Monoclinic Hf4PtPd3Si2Ge2 from first principles

This crystal was built from Hf4PtPd3Si4 (Pm; itself made from HfPdSi by substitution) by replacing 50% of the Si by Ge in an ordered pattern.

Method
VASP relaxed the cell in PBE, with PBE PAW potentials (Si, Ge_d, Pd, Hf_pv, Pt), a 500 eV cutoff, Gaussian smearing of 0.02 eV. A copy was also relaxed with the machine-learned potential PET-MAD-S 1.6.

Computing times, on virtual CPUs of a shared server
Method | k-points | One run
PBE (VASP) | 4×6×3 | not given
r2SCAN (GPAW) | 4×6×3 | 63 min on 8 CPUs
HSE06 (VASP) | 2×4×2 | not given
PET-MAD-S 1.6 | n/a | under 1 s on 1 CPU
One run is the wall time to compute the 12-atom cell from scratch, at fixed geometry with those k-points, plus any analysis of its bands, orbitals and charges, which differs between methods.

Structure
data_Hf4PtPd3Si2Ge2
_symmetry_space_group_name_H-M 'Pm'
_symmetry_Int_Tables_number 6
_cell_length_a 6.655
_cell_length_b 3.922
_cell_length_c 7.655
_cell_angle_alpha 90
_cell_angle_beta 90.16
_cell_angle_gamma 90
loop_
_atom_site_label
_atom_site_fract_x
_atom_site_fract_y
_atom_site_fract_z
Ge1 0.7463 0 0.8762
Si1 0.2549 0.5 0.1233
Si2 0.2449 0 0.6241
Ge2 0.7543 0.5 0.3748
Pd1 0.8677 0 0.5623
Pd2 0.6301 0.5 0.0618
Pd3 0.347 0 0.9381
Hf1 0.4676 0 0.3203
Hf2 0.5271 0.5 0.6799
Hf3 0.9748 0 0.1823
Hf4 0.0307 0.5 0.8187
Pt1 0.1547 0.5 0.4382

Properties
Method | Formation energy (eV/atom) | Volume per atom (Å³) | Bulk modulus (GPa)
PBE | −0.922 | 16.65 | n/a
PET-MAD-S 1.6 | −0.964 | 16.37 | 164

It has no band gap in PBE.

Stability
At 0 K, PET-MAD-S 1.6 finds no imaginary vibration in a supercell of 48 atoms. Its PBE energy of mixing from Hf4PtPd3Si4 and Hf4PtPd3Ge4 in the Pm structure is −6 meV/atom.